Relaxed structures: CaCrF5

In CaCrF5, every Cr atom was replaced by Ti, V, Fe or Co. Each began in the structure of CaCrF5, and the atoms and the lattice relaxed within its symmetry.

CaTiF5 (C2/m), held on the lattice of CaCrF5, spin-polarized, relaxed in r2SCAN (VASP):
{"group": "C2/m", "cell": {"a": 7.552, "b": 8.157, "c": 7.552, "beta": 119.06}, "sites": [["Ca", "2a", 0, 0, 0], ["Ca", "2d", 0, 0.5, 0.5], ["F", "4g", 0, 0.2673, 0], ["F", "4h", 0, 0.2327, 0.5], ["F", "4i", 0.1527, 0, 0.3471], ["F", "4i", 0.1528, 0.5, 0.8473], ["F", "4i", 0.2497, 0.5, 0.2502], ["Ti", "2b", 0, 0.5, 0], ["Ti", "2c", 0, 0, 0.5]]}
